Crystal record: Ti2Mo2CN (I-4m2)

The starting structure is that of Ti2N (I4_1/amd), with half of the Ti replaced by Mo and half of the N replaced by C in one ordered arrangement.

The geometry is from PBEsol (Quantum ESPRESSO, 50 Ry cutoff) under symmetry constraints. Values from the machine-learned potential PET-OMAD-S follow a separate relaxation.

Computing times, on virtual CPUs of a shared server
Method | k-points | One run
PBEsol (Quantum ESPRESSO) | 12×12×12 | 98 s on 8 CPUs
PET-OMAD-S | n/a | under 1 s on 1 CPU
One run is the wall time to compute the 6-atom cell from scratch, at fixed geometry with those k-points, plus any analysis of its bands, orbitals and charges, which differs between methods.

The density of states is a broadened average over interpolated bands, and can be 20% or more from the value at the Fermi level itself. The formation energy's elemental references include diamond-cubic C.

The crystal is tetragonal (I-4m2). Its primitive cell in extended XYZ format, in Å:
6
Lattice="-2.0979 2.0979 4.2105 2.0979 -2.0979 4.2105 2.0979 2.0979 -4.2105" pbc="T T T"
C 0 2.098 2.105
N 0 0 0
Ti 0 0 2.036
Ti 0 0 6.385
Mo 0 2.098 4.097
Mo 0 2.098 0.114

At 0 K, PET-OMAD-S finds no imaginary vibration in a supercell of 48 atoms.

Property | PBEsol | PET-OMAD-S
Formation energy (eV/atom) | −0.691 | −0.699
Volume per atom (Å³) | 12.35 | 12.31
Bulk modulus (GPa) | n/a | 186
Density of states at E_F (states/eV per atom) | 0.80 | n/a

It has no band gap in PBEsol, and the states at the Fermi level are mainly Ti d and Mo d.